Relaxed structures: Ca2Zn3Ga4Si

One point defect at a time was put into Ca2Zn3Ga4Si: Ga-on-Zn antisite (4-fold site); Zn vacancy (5-fold site). The perfect cell has 30 atoms. Its lattice was held, and the atoms relaxed.

Ca2Zn3Ga4Si (P-4m2), relaxed in r2SCAN:
{"group": "P-4m2", "cell": {"a": 4.11, "c": 10.998}, "sites": [["Ca", "2g", 0, 0.5, 0.7497], ["Ga", "1c", 0.5, 0.5, 0.5], ["Ga", "1d", 0, 0, 0.5], ["Ga", "2g", 0, 0.5, 0.1382], ["Si", "1b", 0.5, 0.5, 0], ["Zn", "1a", 0, 0, 0], ["Zn", "2g", 0, 0.5, 0.3604]]}

Ca2Zn3Ga4Si (P-4m2), relaxed in PBEsol:
{"group": "P-4m2", "cell": {"a": 4.085, "c": 10.947}, "sites": [["Ca", "2g", 0, 0.5, 0.7505], ["Ga", "1c", 0.5, 0.5, 0.5], ["Ga", "1d", 0, 0, 0.5], ["Ga", "2g", 0, 0.5, 0.1389], ["Si", "1b", 0.5, 0.5, 0], ["Zn", "1a", 0, 0, 0], ["Zn", "2g", 0, 0.5, 0.36]]}

A neutral Ga-on-Zn antisite (4-fold site) in Ca2Zn3Ga4Si (P-4m2), 30-atom cell, relaxed in r2SCAN:
{"group": "C222", "cell": {"a": 5.813, "b": 17.438, "c": 10.998}, "sites": [["Ca", "4k", 0.25, 0.25, 0.7476], ["Ca", "8l", 0.2499, 0.417, 0.2508], ["Ga", "2a", 0, 0, 0], ["Ga", "2c", 0, 0.5, 0.5], ["Ga", "2d", 0, 0, 0.5], ["Ga", "4h", 0, 0.1664, 0.5], ["Ga", "4h", 0, 0.3339, 0.5], ["Ga", "4k", 0.25, 0.25, 0.1404], ["Ga", "8l", 0.2473, 0.4145, 0.8628], ["Si", "2b", 0, 0.5, 0], ["Si", "4g", 0, 0.1699, 0], ["Zn", "4g", 0, 0.3307, 0], ["Zn", "4k", 0.25, 0.25, 0.362], ["Zn", "8l", 0.2493, 0.0831, 0.6397]]}

A neutral Ga-on-Zn antisite (4-fold site) in Ca2Zn3Ga4Si (P-4m2), 30-atom cell, relaxed in PBEsol:
{"group": "C222", "cell": {"a": 5.776, "b": 17.33, "c": 10.947}, "sites": [["Ca", "4k", 0.25, 0.25, 0.7486], ["Ca", "8l", 0.2499, 0.083, 0.2496], ["Ga", "2a", 0, 0, 0], ["Ga", "2c", 0, 0.5, 0.5], ["Ga", "2d", 0, 0, 0.5], ["Ga", "4h", 0, 0.1663, 0.5], ["Ga", "4h", 0, 0.3339, 0.5], ["Ga", "4k", 0.25, 0.25, 0.141], ["Ga", "8l", 0.2467, 0.4143, 0.8621], ["Si", "2b", 0, 0.5, 0], ["Si", "4g", 0, 0.1697, 0], ["Zn", "4g", 0, 0.3308, 0], ["Zn", "4k", 0.25, 0.25, 0.3616], ["Zn", "8l", 0.2494, 0.083, 0.6401]]}

A neutral Zn vacancy (5-fold site) in Ca2Zn3Ga4Si (P-4m2), 30-atom cell, relaxed in r2SCAN:
29
Lattice="-4.1102 -4.1102 0 -4.1102 8.2204 0 0 0 -10.9978" pbc="T T T"
Zn -4.11 0 -10.992
Ga -2.053 -0.004 -9.472
Ga -2.058 4.114 -9.472
Ga -6.165 4.11 -9.446
Ca -4.112 -2.051 -8.237
Ca -4.108 2.051 -8.237
Ca -4.11 6.165 -8.244
Zn -2.036 -0.024 -7.017
Zn -6.165 4.11 -6.975
Zn -2.074 4.134 -7.017
Ga -4.11 0 -5.521
Ga -2.055 2.055 -5.518
Ga -6.291 2.047 -5.426
Ga -4.103 4.219 -5.435
Ga -6.039 6.174 -5.426
Ga -4.118 8.112 -5.435
Zn -4.066 -2.098 -4.007
Zn -4.155 2.098 -4.007
Ca -2.032 -0.022 -2.806
Ca -6.165 4.11 -2.805
Ca -2.078 4.132 -2.806
Ga -4.11 6.165 -1.645
Ga -4.107 -2.057 -1.526
Ga -4.114 2.057 -1.526
Si -6.188 2.064 0.001
Si -2.055 2.055 -0.001
Zn -4.122 4.153 -0.008
Si -6.143 6.156 0.001
Zn -4.098 8.177 -0.008

A neutral Zn vacancy (5-fold site) in Ca2Zn3Ga4Si (P-4m2), 30-atom cell, relaxed in PBEsol:
29
Lattice="-4.0845 -4.0845 0 -4.0848 8.1693 0 0 0 -10.9469" pbc="T T T"
Zn -4.085 0 -10.937
Si -2.042 2.042 -10.942
Ga -2.033 -0.012 -9.423
Ga -6.127 4.085 -9.404
Ga -2.052 4.096 -9.423
Ca -4.09 -2.035 -8.211
Ca -4.079 2.035 -8.211
Ca -4.085 6.127 -8.213
Zn -2.015 -0.034 -6.981
Zn -2.069 4.118 -6.981
Zn -6.127 4.085 -6.944
Ga -4.085 0 -5.494
Ga -2.042 2.042 -5.492
Ga -6.262 2.039 -5.372
Ga -4.082 4.199 -5.384
Ga -5.992 6.131 -5.372
Ga -4.087 8.055 -5.384
Zn -4.045 -2.08 -3.98
Zn -4.124 2.081 -3.98
Ca -2.042 -0.002 -2.773
Ca -6.127 4.085 -2.772
Ca -2.043 4.086 -2.773
Ga -4.085 6.127 -1.736
Ga -4.078 -2.051 -1.518
Ga -4.091 2.051 -1.518
Si -6.17 2.053 -0.021
Zn -4.096 4.155 -0.028
Si -6.084 6.116 -0.021
Zn -4.074 8.099 -0.028
